Tetragonal Hg2Sn2SeTe3 from first principles

Hg2Sn2SeTe3 was built from Pb2Sn2SeTe3 (P4/mmm; itself made from PbSnTe2 by substitution) by replacing Pb by Hg.

The geometry is from PBE (VASP, 500 eV cutoff) under symmetry constraints. Values from the machine-learned potential MACE-MPA-0 follow a separate relaxation.

Computing times, on virtual CPUs of a shared server
Method | k-points | One run
PBE (VASP) | 8×8×3 | 2.5 min on 2 CPUs
r2SCAN (VASP) | 8×8×3 | 5.3 min on 2 CPUs
MACE-MPA-0 | n/a | under 1 s on 1 CPU
One run is the wall time to compute the 8-atom cell from scratch, at fixed geometry with those k-points, plus any analysis of its bands, orbitals and charges, which differs between methods.

A machine-learned potential finds that this structure, once disturbed, distorts and gains at least 26 meV per atom. The density of states is a broadened average over interpolated bands, and can be 20% or more from the value at the Fermi level itself.

The crystal is tetragonal (P4/mmm). Its primitive cell in POSCAR format:
Hg2Sn2SeTe3
1.0
4.345 0 0
0 4.345 0
0 0 12.5653
Se Sn Te Hg
1 2 3 2
Direct
0 0 0.5
0.5 0.5 0
0.5 0.5 0.5
0 0 0
0.5 0.5 0.7491
0.5 0.5 0.2509
0 0 0.7407
0 0 0.2593

At 0 K, MACE-MPA-0 finds it unstable, with imaginary vibration at the zone centre (down to 70i cm⁻¹).

Formation energy (eV/atom): PBE gives −0.168, MACE-MPA-0 gives −0.202
Volume per atom (Å³): PBE gives 29.65, MACE-MPA-0 gives 29.82
Bulk modulus (GPa): MACE-MPA-0 gives 39
Density of states at E_F (states/eV per atom): PBE gives 0.40

It has no band gap in PBE.